Relaxed structures: MgZrSb

The outermost plane of Mg on both faces of a (100) film of MgZrSb was replaced by Zn, Cd or In. The film has 15 atoms in its cell. They relaxed, at the in-plane lattice that an earlier step gave it.

A (100) film of MgZrSb, about 11 Å thick (on the ordered crystal's own axes), relaxed in PBEsol (our DFT code):
15
Lattice="4.3059 0 0 0 7.3437 0 0 0 21.6181" pbc="T T F"
Sb 0 1.97 6.339
Zr 2.153 0.058 6.54
Mg 0 4.909 6.559
Mg 2.153 2.4 8.556
Zr 0 0.025 8.684
Sb 2.153 5.278 8.655
Zr 2.153 0.032 10.809
Sb 0 2.141 10.809
Mg 0 4.998 10.809
Zr 0 0.025 12.934
Sb 2.153 5.278 12.963
Mg 2.153 2.4 13.062
Zr 2.153 0.058 15.078
Mg 0 4.909 15.059
Sb 0 1.97 15.279

A (100) film of MgZrSb, about 11 Å thick (on the ordered crystal's own axes), relaxed in r2SCAN (VASP):
15
Lattice="4.3059 0 0 0 7.3437 0 0 0 21.6181" pbc="T T F"
Sb 0 1.997 6.269
Zr 2.153 0.058 6.454
Mg 0 4.89 6.549
Mg 2.153 2.394 8.522
Zr 0 0.035 8.633
Sb 2.153 5.265 8.622
Zr 2.153 0.027 10.809
Sb 0 2.148 10.809
Mg 0 4.997 10.809
Zr 0 0.035 12.985
Sb 2.153 5.265 12.996
Mg 2.153 2.394 13.096
Mg 0 4.89 15.069
Zr 2.153 0.058 15.164
Sb 0 1.997 15.349

A (100) film of MgZrSb, about 11 Å thick (on the ordered crystal's own axes), relaxed in LDA (SIESTA):
15
Lattice="4.3059 0 0 0 7.3437 0 0 0 21.6181" pbc="T T F"
Sb 0 1.975 6.383
Zr 2.153 0.063 6.601
Mg 0 4.935 6.567
Mg 2.153 2.389 8.587
Zr 0 0.014 8.715
Sb 2.153 5.259 8.675
Zr 2.153 0.032 10.809
Sb 0 2.148 10.809
Mg 0 5.003 10.809
Zr 0 0.014 12.903
Sb 2.153 5.259 12.943
Mg 2.153 2.389 13.031
Zr 2.153 0.063 15.017
Mg 0 4.935 15.051
Sb 0 1.975 15.235

A (100) film of MgZrSb, about 11 Å thick (on the ordered crystal's own axes), with Zn for the outermost Mg, relaxed in PBEsol (our DFT code):
15
Lattice="4.3059 0 0 0 7.3437 0 0 0 21.9408" pbc="T T F"
Sb 0 2.055 6.558
Zr 2.153 7.343 6.704
Zn 0 5.075 6.902
Mg 2.153 2.364 8.709
Sb 2.153 5.224 8.843
Zr 0 7.334 8.819
Sb 0 2.086 10.97
Mg 0 4.957 10.97
Zr 2.153 7.338 10.97
Sb 2.153 5.224 13.098
Zr 0 7.334 13.122
Mg 2.153 2.364 13.232
Zn 0 5.075 15.039
Zr 2.153 7.343 15.237
Sb 0 2.055 15.383

A (100) film of MgZrSb, about 11 Å thick (on the ordered crystal's own axes), with Zn for the outermost Mg, relaxed in r2SCAN (VASP):
15
Lattice="4.3059 0 0 0 7.3437 0 0 0 21.9408" pbc="T T F"
Sb 0 2.092 6.493
Zr 2.153 7.343 6.619
Zn 0 5.045 6.865
Mg 2.153 2.363 8.671
Sb 2.153 5.212 8.82
Zr 0 7.34 8.764
Sb 0 2.09 10.97
Mg 0 4.954 10.97
Zr 2.153 7.335 10.97
Sb 2.153 5.212 13.121
Zr 0 7.34 13.177
Mg 2.153 2.363 13.27
Zn 0 5.045 15.076
Zr 2.153 7.343 15.322
Sb 0 2.092 15.448

A (100) film of MgZrSb, about 11 Å thick (on the ordered crystal's own axes), with Zn for the outermost Mg, relaxed in LDA (SIESTA):
15
Lattice="4.3059 0 0 0 7.3437 0 0 0 21.9408" pbc="T T F"
Sb 0 2.048 6.597
Zr 2.153 -0.001 6.758
Zn 0 5.127 6.903
Mg 2.153 2.348 8.735
Sb 2.153 5.202 8.866
Zr 0 7.321 8.851
Sb 0 2.092 10.97
Mg 0 4.962 10.97
Zr 2.153 7.336 10.97
Sb 2.153 5.202 13.075
Zr 0 7.321 13.09
Mg 2.153 2.348 13.206
Zn 0 5.127 15.038
Zr 2.153 -0.001 15.183
Sb 0 2.048 15.344

A (100) film of MgZrSb, about 11 Å thick (on the ordered crystal's own axes), with Cd for the outermost Mg, relaxed in PBEsol (our DFT code):
15
Lattice="4.3059 0 0 0 7.3437 0 0 0 21.9408" pbc="T T F"
Sb 0 1.967 6.497
Cd 0 5.003 6.626
Zr 2.153 0.018 6.697
Mg 2.153 2.392 8.701
Zr 0 0.012 8.839
Sb 2.153 5.262 8.845
Zr 2.153 0.031 10.97
Sb 0 2.126 10.97
Mg 0 4.988 10.97
Zr 0 0.012 13.102
Sb 2.153 5.262 13.096
Mg 2.153 2.392 13.24
Zr 2.153 0.018 15.244
Cd 0 5.003 15.315
Sb 0 1.967 15.444

A (100) film of MgZrSb, about 11 Å thick (on the ordered crystal's own axes), with Cd for the outermost Mg, relaxed in r2SCAN (VASP):
15
Lattice="4.3059 0 0 0 7.3437 0 0 0 21.9408" pbc="T T F"
Sb 0 1.973 6.429
Cd 0 4.995 6.511
Zr 2.153 0.021 6.615
Mg 2.153 2.393 8.67
Zr 0 0.016 8.798
Sb 2.153 5.253 8.808
Zr 2.153 0.028 10.97
Sb 0 2.136 10.97
Mg 0 4.987 10.97
Zr 0 0.016 13.143
Sb 2.153 5.253 13.133
Mg 2.153 2.393 13.271
Zr 2.153 0.021 15.326
Cd 0 4.995 15.43
Sb 0 1.973 15.512

A (100) film of MgZrSb, about 11 Å thick (on the ordered crystal's own axes), with Cd for the outermost Mg, relaxed in LDA (SIESTA):
15
Lattice="4.3059 0 0 0 7.3437 0 0 0 21.9408" pbc="T T F"
Sb 0 1.978 6.538
Zr 2.153 0.016 6.745
Cd 0 5.035 6.677
Mg 2.153 2.378 8.723
Zr 0 0.003 8.862
Sb 2.153 5.241 8.872
Zr 2.153 0.029 10.97
Sb 0 2.13 10.97
Mg 0 4.991 10.97
Zr 0 0.003 13.079
Sb 2.153 5.241 13.069
Mg 2.153 2.378 13.218
Zr 2.153 0.016 15.196
Cd 0 5.035 15.263
Sb 0 1.978 15.403

A (100) film of MgZrSb, about 11 Å thick (on the ordered crystal's own axes), with In for the outermost Mg, relaxed in PBEsol (our DFT code):
15
Lattice="4.3059 0 0 0 7.3437 0 0 0 21.9408" pbc="T T F"
Sb 0 1.995 6.532
In 0 5.051 6.503
Zr 2.153 0.02 6.689
Mg 2.153 2.372 8.721
Sb 2.153 5.23 8.827
Zr 0 0.003 8.851
Zr 2.153 0.01 10.97
Sb 0 2.124 10.97
Mg 0 4.974 10.97
Zr 0 0.003 13.09
Sb 2.153 5.23 13.114
Mg 2.153 2.372 13.22
Zr 2.153 0.02 15.252
Sb 0 1.995 15.409
In 0 5.051 15.438

A (100) film of MgZrSb, about 11 Å thick (on the ordered crystal's own axes), with In for the outermost Mg, relaxed in r2SCAN (VASP):
15
Lattice="4.3059 0 0 0 7.3437 0 0 0 21.9408" pbc="T T F"
In 0 5.043 6.412
Sb 0 2.01 6.469
Zr 2.153 0.024 6.603
Mg 2.153 2.37 8.692
Zr 0 0.005 8.807
Sb 2.153 5.219 8.788
Zr 2.153 0.007 10.97
Sb 0 2.131 10.97
Mg 0 4.97 10.97
Zr 0 0.005 13.134
Mg 2.153 2.37 13.249
Sb 2.153 5.219 13.153
Zr 2.153 0.024 15.338
Sb 0 2.01 15.472
In 0 5.043 15.529

A (100) film of MgZrSb, about 11 Å thick (on the ordered crystal's own axes), with In for the outermost Mg, relaxed in LDA (SIESTA):
15
Lattice="4.3059 0 0 0 7.3437 0 0 0 21.9408" pbc="T T F"
In 0 5.06 6.532
Sb 0 1.994 6.566
Zr 2.153 0.02 6.737
Mg 2.153 2.364 8.739
Sb 2.153 5.221 8.848
Zr 0 0 8.878
Zr 2.153 0.015 10.97
Sb 0 2.135 10.97
Mg 0 4.984 10.97
Zr 0 0 13.063
Sb 2.153 5.221 13.092
Mg 2.153 2.364 13.202
Zr 2.153 0.02 15.204
Sb 0 1.994 15.375
In 0 5.06 15.409
